Relaxed structures: Mn2Pt5Zn

Films of Mn2Pt5Zn with (100) faces were cut to different thicknesses. Each has the bulk's composition, and bare surfaces. Indices refer to the conventional cell of the ordered crystal (Pbam). On the cubic axes of the simpler crystal in which Zn and Pt aren't told apart, (100) is of the type {110}. The in-plane lattice was held at the bulk's, and all atoms relaxed.

Mn2Pt5Zn (Pbam), spin-polarized, relaxed in PBEsol:
{"group": "Pbam", "cell": {"a": 5.426, "b": 10.818, "c": 3.91}, "sites": [["Mn", "4g", 0.223, 0.1308, 0], ["Pt", "2b", 0, 0, 0.5], ["Pt", "4g", 0.2254, 0.3829, 0], ["Pt", "4h", 0.0296, 0.7455, 0.5], ["Zn", "2d", 0, 0.5, 0.5]]}

The (100) surface of Mn2Pt5Zn (Pbam), 5.4 Å film, spin-polarized, relaxed in r2SCAN:
16
Lattice="10.912 0 0 0 3.9495 0 0 0 18.159" pbc="T T F"
Pt 1.276 0 6.848
Mn 4.017 0 6.764
Pt 8.123 1.975 7.535
Zn 10.788 1.975 7.489
Pt 5.486 1.975 7.827
Pt 2.792 1.975 7.87
Pt 9.675 0 8.702
Mn 6.948 0 8.762
Mn 1.492 0 9.397
Pt 4.219 0 9.457
Pt 0.03 1.975 10.332
Pt 8.248 1.975 10.289
Pt 2.667 1.975 10.624
Zn 5.332 1.975 10.67
Pt 6.732 0 11.311
Mn 9.473 0 11.395

The (100) surface of Mn2Pt5Zn (Pbam), 5.4 Å film, spin-polarized, relaxed in PBEsol:
16
Lattice="10.8182 0 0 0 3.9097 0 0 0 18.159" pbc="T T F"
Pt 1.301 0 6.886
Mn 4.007 0 6.873
Zn 10.667 1.955 7.401
Pt 8.023 1.955 7.517
Pt 2.769 1.955 7.921
Pt 5.422 1.955 7.911
Pt 9.59 0 8.641
Mn 6.903 0 8.75
Mn 1.494 0 9.409
Pt 4.181 0 9.518
Pt 0.013 1.955 10.248
Pt 8.178 1.955 10.238
Pt 2.614 1.955 10.642
Zn 5.258 1.955 10.758
Pt 6.71 0 11.273
Mn 9.416 0 11.286

The (100) surface of Mn2Pt5Zn (Pbam), 8.1 Å film, spin-polarized, relaxed in r2SCAN:
24
Lattice="10.912 0 0 0 3.9495 0 0 0 20.8718" pbc="T T F"
Mn 3.973 0 6.671
Pt 1.272 0 6.788
Pt 8.173 1.975 7.539
Zn 10.817 1.975 7.578
Pt 5.492 1.975 7.72
Pt 2.755 1.975 7.876
Mn 6.925 0 8.766
Pt 9.676 0 8.836
Mn 1.455 0 9.325
Pt 4.217 0 9.314
Pt 8.127 1.975 10.215
Pt 0 1.975 10.436
Zn 5.456 1.975 10.436
Pt 2.785 1.975 10.657
Mn 9.457 0 11.546
Pt 6.695 0 11.558
Pt 1.236 0 12.036
Mn 3.987 0 12.106
Pt 8.157 1.975 12.996
Pt 5.42 1.975 13.152
Zn 0.095 1.975 13.294
Pt 2.739 1.975 13.332
Pt 9.64 0 14.084
Mn 6.939 0 14.201

The (100) surface of Mn2Pt5Zn (Pbam), 8.1 Å film, spin-polarized, relaxed in PBEsol:
24
Lattice="10.8182 0 0 0 3.9097 0 0 0 20.8718" pbc="T T F"
Mn 3.93 0 6.712
Pt 1.265 0 6.812
Pt 8.065 1.955 7.586
Zn 10.697 1.955 7.582
Pt 5.43 1.955 7.747
Pt 2.731 1.955 7.88
Mn 6.857 0 8.789
Pt 9.573 0 8.861
Mn 1.427 0 9.316
Pt 4.168 0 9.324
Pt 8.083 1.955 10.243
Pt 0 1.955 10.436
Zn 5.409 1.955 10.436
Pt 2.735 1.955 10.629
Pt 6.65 0 11.548
Mn 9.391 0 11.556
Pt 1.245 0 12.011
Mn 3.961 0 12.082
Pt 8.087 1.955 12.992
Pt 5.388 1.955 13.125
Zn 0.122 1.955 13.29
Pt 2.753 1.955 13.286
Pt 9.553 0 14.06
Mn 6.888 0 14.16

The (100) surface of Mn2Pt5Zn (Pbam), 10.9 Å film, spin-polarized, relaxed in r2SCAN:
32
Lattice="10.912 0 0 0 3.9495 0 0 0 23.5846" pbc="T T F"
Mn 3.981 0 6.645
Pt 1.276 0 6.733
Pt 8.161 1.975 7.548
Zn 10.821 1.975 7.555
Pt 5.491 1.975 7.722
Pt 2.755 1.975 7.839
Mn 6.916 0 8.802
Pt 9.665 0 8.818
Mn 1.456 0 9.268
Pt 4.207 0 9.291
Pt 8.126 1.975 10.221
Pt 0.003 1.975 10.381
Zn 5.464 1.975 10.46
Pt 2.795 1.975 10.65
Pt 6.706 0 11.628
Mn 9.473 0 11.555
Pt 1.25 0 11.956
Mn 4.017 0 12.03
Pt 8.251 1.975 12.935
Zn 0.008 1.975 13.125
Pt 5.459 1.975 13.204
Pt 2.67 1.975 13.364
Mn 6.912 0 14.317
Pt 9.663 0 14.294
Mn 1.46 0 14.783
Pt 4.209 0 14.767
Pt 8.211 1.975 15.746
Pt 0.035 1.975 15.862
Pt 2.705 1.975 16.036
Zn 5.365 1.975 16.029
Pt 6.732 0 16.851
Mn 9.437 0 16.939

The (100) surface of Mn2Pt5Zn (Pbam), 10.9 Å film, spin-polarized, relaxed in PBEsol:
32
Lattice="10.8182 0 0 0 3.9097 0 0 0 23.5846" pbc="T T F"
Mn 3.954 0 6.702
Pt 1.283 0 6.779
Pt 8.067 1.955 7.615
Zn 10.702 1.955 7.553
Pt 5.44 1.955 7.771
Pt 2.741 1.955 7.865
Mn 6.853 0 8.843
Pt 9.576 0 8.857
Mn 1.436 0 9.268
Pt 4.169 0 9.312
Pt 8.076 1.955 10.263
Pt 0.006 1.955 10.386
Zn 5.42 1.955 10.48
Pt 2.759 1.955 10.639
Pt 6.662 0 11.643
Mn 9.402 0 11.569
Pt 1.253 0 11.942
Mn 3.993 0 12.016
Pt 8.168 1.955 12.946
Zn 0.011 1.955 13.105
Pt 5.416 1.955 13.199
Pt 2.667 1.955 13.322
Mn 6.845 0 14.317
Pt 9.578 0 14.273
Mn 1.444 0 14.742
Pt 4.167 0 14.728
Pt 8.15 1.955 15.72
Pt 0.031 1.955 15.814
Pt 2.658 1.955 15.969
Zn 5.292 1.955 16.031
Pt 6.692 0 16.805
Mn 9.363 0 16.883

The (100) surface of Mn2Pt5Zn (Pbam), 13.6 Å film, spin-polarized, relaxed in r2SCAN:
40
Lattice="10.912 0 0 0 3.9495 0 0 0 26.2974" pbc="T T F"
Mn 3.984 0 6.615
Pt 1.267 0 6.72
Pt 8.164 1.975 7.561
Zn 10.82 1.975 7.555
Pt 5.495 1.975 7.697
Pt 2.759 1.975 7.796
Mn 6.919 0 8.799
Pt 9.669 0 8.824
Mn 1.461 0 9.253
Pt 4.21 0 9.258
Pt 8.147 1.975 10.23
Pt 0.01 1.975 10.383
Zn 5.472 1.975 10.43
Pt 2.794 1.975 10.619
Pt 6.714 0 11.607
Mn 9.481 0 11.578
Pt 1.257 0 11.945
Mn 4.015 0 11.981
Pt 8.251 1.975 12.941
Zn 0 1.975 13.149
Pt 5.456 1.975 13.149
Pt 2.661 1.975 13.357
Mn 6.897 0 14.316
Pt 9.655 0 14.352
Mn 1.431 0 14.719
Pt 4.198 0 14.69
Pt 8.118 1.975 15.678
Zn 5.44 1.975 15.867
Pt 10.902 1.975 15.914
Pt 2.765 1.975 16.067
Pt 6.702 0 17.039
Mn 9.451 0 17.044
Pt 1.243 0 17.474
Mn 3.993 0 17.499
Pt 8.153 1.975 18.501
Pt 5.417 1.975 18.601
Zn 0.092 1.975 18.742
Pt 2.748 1.975 18.737
Pt 9.645 0 19.577
Mn 6.928 0 19.682

The (100) surface of Mn2Pt5Zn (Pbam), 13.6 Å film, spin-polarized, relaxed in PBEsol:
40
Lattice="10.8182 0 0 0 3.9097 0 0 0 26.2974" pbc="T T F"
Mn 3.952 0 6.69
Pt 1.273 0 6.78
Pt 8.071 1.955 7.634
Zn 10.702 1.955 7.576
Pt 2.741 1.955 7.845
Pt 5.443 1.955 7.756
Mn 6.855 0 8.843
Pt 9.576 0 8.882
Mn 1.434 0 9.266
Pt 4.167 0 9.295
Pt 8.089 1.955 10.282
Pt 0.01 1.955 10.41
Zn 5.429 1.955 10.453
Pt 2.758 1.955 10.629
Pt 6.67 0 11.636
Mn 9.41 0 11.609
Pt 1.258 0 11.938
Mn 3.988 0 11.975
Pt 8.17 1.955 12.963
Zn 0 1.955 13.149
Pt 5.409 1.955 13.149
Pt 2.648 1.955 13.334
Mn 6.83 0 14.322
Pt 9.56 0 14.36
Mn 1.409 0 14.688
Pt 4.148 0 14.661
Pt 8.06 1.955 15.668
Zn 5.39 1.955 15.844
Pt 10.808 1.955 15.888
Pt 2.729 1.955 16.015
Pt 6.651 0 17.002
Mn 9.384 0 17.032
Pt 1.242 0 17.415
Mn 3.963 0 17.454
Pt 5.375 1.955 18.541
Pt 8.077 1.955 18.452
Zn 0.116 1.955 18.721
Pt 2.747 1.955 18.664
Pt 9.545 0 19.517
Mn 6.866 0 19.608
